Relaxed structures: La2Pd3AgP4

The amount of As in La2Pd3AgP4 was varied, by putting it in place of one P atom (site 3 of 3) in cells of 20 and 10 atoms. In each cell the atoms and the lattice relaxed.

La2Pd3AgP4 (P-4m2), relaxed in vdW-DF2 (VASP):
{"group": "P-4m2", "cell": {"a": 4.538, "c": 10.018}, "sites": [["Ag", "1b", 0.5, 0.5, 0], ["La", "2g", 0, 0.5, 0.2592], ["P", "1c", 0.5, 0.5, 0.5], ["P", "1d", 0, 0, 0.5], ["P", "2g", 0, 0.5, 0.8563], ["Pd", "1a", 0, 0, 0], ["Pd", "2g", 0, 0.5, 0.6081]]}

La2Pd3AgP4 (P-4m2), relaxed in HSE06 (our DFT code):
{"group": "P-4m2", "cell": {"a": 4.339, "c": 9.696}, "sites": [["Ag", "1b", 0.5, 0.5, 0], ["La", "2g", 0, 0.5, 0.2588], ["P", "1c", 0.5, 0.5, 0.5], ["P", "1d", 0, 0, 0.5], ["P", "2g", 0, 0.5, 0.858], ["Pd", "1a", 0, 0, 0], ["Pd", "2g", 0, 0.5, 0.6077]]}

La2Pd3AgP4 (P-4m2), relaxed in HISS (our DFT code):
{"group": "P-4m2", "cell": {"a": 4.33, "c": 9.694}, "sites": [["Ag", "1b", 0.5, 0.5, 0], ["La", "2g", 0, 0.5, 0.258], ["P", "1c", 0.5, 0.5, 0.5], ["P", "1d", 0, 0, 0.5], ["P", "2g", 0, 0.5, 0.8572], ["Pd", "1a", 0, 0, 0], ["Pd", "2g", 0, 0.5, 0.6059]]}

As substituting for P (site 3 of 3) in La2Pd3AgP4 (P-4m2), 12.5% As, relaxed in r2SCAN (our DFT code):
20
Lattice="-4.381 -4.389 0 4.381 -4.389 0 0 4.389 9.7264" pbc="T T T"
Pd 0 -8.648 0.048
Ag -2.13 -6.584 0.034
Ag 2.13 -6.584 0.034
Pd 0 -4.519 0.048
P -2.19 -4.389 1.377
P 2.19 -4.389 1.377
La 0 -6.584 2.53
La 0 -2.195 2.524
Pd -2.19 -4.389 3.805
Pd 2.19 -4.389 3.805
P -2.179 -2.195 4.849
P 2.179 -2.195 4.849
P 0 -4.379 4.851
P 0 -0.01 4.851
Pd 0 2.195 5.832
Pd 0 -2.195 5.921
La -2.19 0 7.192
La 2.19 0 7.192
P 0 -2.195 8.331
As 0 2.195 8.36

As substituting for P (site 3 of 3) in La2Pd3AgP4 (P-4m2), 12.5% As, relaxed in PBEsol (our DFT code):
20
Lattice="-4.326 -4.3323 0 4.326 -4.3323 0 0 4.3323 9.631" pbc="T T T"
Pd 0 -8.554 0.043
Ag -2.101 -6.498 0.035
Ag 2.101 -6.498 0.035
Pd 0 -4.443 0.043
P -2.163 -4.332 1.349
P 2.163 -4.332 1.349
La 0 -6.498 2.506
La 0 -2.166 2.497
Pd -2.163 -4.332 3.745
Pd 2.163 -4.332 3.745
P 0 -4.322 4.804
P -2.151 -2.166 4.802
P 2.151 -2.166 4.802
P 0 -0.011 4.804
Pd 0 2.166 5.8
Pd 0 -2.166 5.883
La -2.163 0 7.124
La 2.163 0 7.124
P 0 -2.166 8.264
As 0 2.166 8.294

As substituting for P (site 3 of 3) in La2Pd3AgP4 (P-4m2), 12.5% As, relaxed in vdW-DF2 (VASP):
20
Lattice="-4.5583 -4.5693 0 4.5583 -4.5693 0 0 4.5693 10.047" pbc="T T T"
Ag -2.233 -6.854 0.036
Ag 2.233 -6.854 0.036
Pd 0 -8.981 0.07
Pd 0 -4.727 0.07
P -2.279 -4.569 1.443
P 2.279 -4.569 1.443
La 0 -6.854 2.62
La 0 -2.285 2.629
Pd -2.279 -4.569 3.931
Pd 2.279 -4.569 3.931
P 0 -4.557 5.009
P -2.264 -2.285 5.007
P 2.264 -2.285 5.007
P 0 -0.013 5.009
Pd 0 2.285 5.992
Pd 0 -2.285 6.123
La -2.279 0 7.413
La 2.279 0 7.413
P 0 -2.285 8.59
As 0 2.285 8.603

As substituting for P (site 3 of 3) in La2Pd3AgP4 (P-4m2), 12.5% As, relaxed in HSE06 (our DFT code):
20
Lattice="-4.3533 -4.3579 0 4.3533 -4.3579 0 0 4.3579 9.7388" pbc="T T T"
Pd 0 -8.609 0.045
Ag -2.125 -6.537 0.032
Ag 2.125 -6.537 0.032
Pd 0 -4.465 0.045
P -2.177 -4.358 1.387
P 2.177 -4.358 1.387
La 0 -6.537 2.532
La 0 -2.179 2.536
Pd -2.177 -4.358 3.809
Pd 2.177 -4.358 3.809
P 0 -4.347 4.857
P -2.165 -2.179 4.857
P 2.165 -2.179 4.857
P 0 -0.011 4.857
Pd 0 2.179 5.838
Pd 0 -2.179 5.935
La -2.177 0 7.197
La 2.177 0 7.197
P 0 -2.179 8.345
As 0 2.179 8.358

As substituting for P (site 3 of 3) in La2Pd3AgP4 (P-4m2), 12.5% As, relaxed in HISS (our DFT code):
20
Lattice="-4.3458 -4.3499 0 4.3458 -4.3499 0 0 4.3499 9.7355" pbc="T T T"
Pd 0 -8.595 0.045
Ag -2.123 -6.525 0.031
Ag 2.123 -6.525 0.031
Pd 0 -4.455 0.045
P -2.173 -4.35 1.393
P 2.173 -4.35 1.393
La 0 -6.525 2.528
La 0 -2.175 2.534
Pd -2.173 -4.35 3.818
Pd 2.173 -4.35 3.818
P 0 -4.34 4.855
P -2.162 -2.175 4.855
P 2.162 -2.175 4.855
P 0 -0.01 4.855
Pd 0 2.175 5.826
Pd 0 -2.175 5.923
La -2.173 0 7.197
La 2.173 0 7.197
P 0 -2.175 8.336
As 0 2.175 8.347

As substituting for P (site 3 of 3) in La2Pd3AgP4 (P-4m2), 25% As, relaxed in r2SCAN (our DFT code):
10
Lattice="4.3863 0 0 0 4.3944 0 0 0 9.8142" pbc="T T T"
Pd 0 0 0.12
Ag 2.193 2.197 0.066
P 2.193 0 1.404
La 0 2.197 2.555
Pd 2.193 0 3.837
P 0 0 4.879
P 2.193 2.197 4.878
Pd 0 2.197 5.879
La 2.193 0 7.234
As 0 2.197 8.404

As substituting for P (site 3 of 3) in La2Pd3AgP4 (P-4m2), 25% As, relaxed in PBEsol (our DFT code):
10
Lattice="4.3312 0 0 0 4.3383 0 0 0 9.7198" pbc="T T T"
Pd 0 0 0.104
Ag 2.166 2.169 0.07
P 2.166 0 1.376
La 0 2.169 2.535
Pd 2.166 0 3.775
P 0 0 4.833
P 2.166 2.169 4.831
Pd 0 2.169 5.851
La 2.166 0 7.164
As 0 2.169 8.34

As substituting for P (site 3 of 3) in La2Pd3AgP4 (P-4m2), 25% As, relaxed in vdW-DF2 (VASP):
10
Lattice="4.5618 0 0 0 4.5689 0 0 0 10.1841" pbc="T T T"
Ag 2.281 2.284 0.055
Pd 0 0 0.218
P 2.281 0 1.484
La 0 2.284 2.658
Pd 2.281 0 3.974
P 0 0 5.055
P 2.281 2.284 5.057
Pd 0 2.284 6.08
La 2.281 0 7.471
As 0 2.284 8.685

As substituting for P (site 3 of 3) in La2Pd3AgP4 (P-4m2), 25% As, relaxed in HSE06 (our DFT code):
10
Lattice="4.3619 0 0 0 4.3679 0 0 0 9.8107" pbc="T T T"
Pd 0 0 0.109
Ag 2.181 2.184 0.064
P 2.181 0 1.41
La 0 2.184 2.558
Pd 2.181 0 3.839
P 0 0 4.878
P 2.181 2.184 4.877
Pd 0 2.184 5.88
La 2.181 0 7.228
As 0 2.184 8.399

As substituting for P (site 3 of 3) in La2Pd3AgP4 (P-4m2), 25% As, relaxed in HISS (our DFT code):
10
Lattice="4.355 0 0 0 4.3588 0 0 0 9.8053" pbc="T T T"
Pd 0 0 0.109
Ag 2.178 2.179 0.061
P 2.178 0 1.416
La 0 2.179 2.549
Pd 2.178 0 3.855
P 0 0 4.875
P 2.178 2.179 4.876
Pd 0 2.179 5.859
La 2.178 0 7.234
As 0 2.179 8.387
